Crystal record: La2Ni4SiGe3 (Amm2)

La2Ni4SiGe3 was derived from LaNi2Ge2 (I4/mmm) by replacing 25% of the Ge by Si in an ordered pattern.

How was it computed?
PBEsol: plane-wave DFT (VASP), gave the structure
PET-OMat-S: machine-learned potential, relaxed for itself

Computing times, on virtual CPUs of a shared server
Method | k-points | One run
PBEsol (VASP) | 6×6×5 | 2.8 min on 4 CPUs
LAK (VASP) | 6×6×5 | 20 min on 8 CPUs
PET-OMat-S | n/a | under 1 s on 1 CPU
One run is the wall time to compute the 10-atom cell from scratch, at fixed geometry with those k-points, plus any analysis of its bands, orbitals and charges, which differs between methods.

The density of states is a broadened average over interpolated bands, and can be 20% or more from the value at the Fermi level itself. The orbitals' densities at the program's own Fermi level add up to more than the PBEsol density of states. Two such values in three are over 10% too low, and some by half. The properties listed below are for a state with no moment on Ni.

Where are the atoms?
data_La2Ni4SiGe3
_symmetry_space_group_name_H-M 'Amm2'
_symmetry_Int_Tables_number 38
_cell_length_a 5.871
_cell_length_b 5.837
_cell_length_c 9.704
_cell_angle_alpha 90
_cell_angle_beta 90
_cell_angle_gamma 90
loop_
_atom_site_label
_atom_site_fract_x
_atom_site_fract_y
_atom_site_fract_z
Ni1 0.2414 0.2441 0.2521
Si1 0 0 0.3649
Ge1 0.5 0 0.8625
Ge2 0.5 0 0.1356
Ge3 0 0 0.6297
La1 0 0 0.9991
La2 0.5 0 0.4996

What does the calculation predict?
Property | Method and value
Formation energy (eV/atom) | PBEsol gives −0.760, PET-OMat-S gives −0.717
Volume per atom (Å³) | PBEsol gives 16.63, PET-OMat-S gives 17.23
Bulk modulus (GPa) | PET-OMat-S gives 105
Density of states within 0.4 eV of E_F (states/eV per atom) | PBEsol gives 0.74

It has no band gap in PBEsol.

What is known of its stability?
At 0 K, PET-OMat-S finds no imaginary vibration in a supercell of 80 atoms.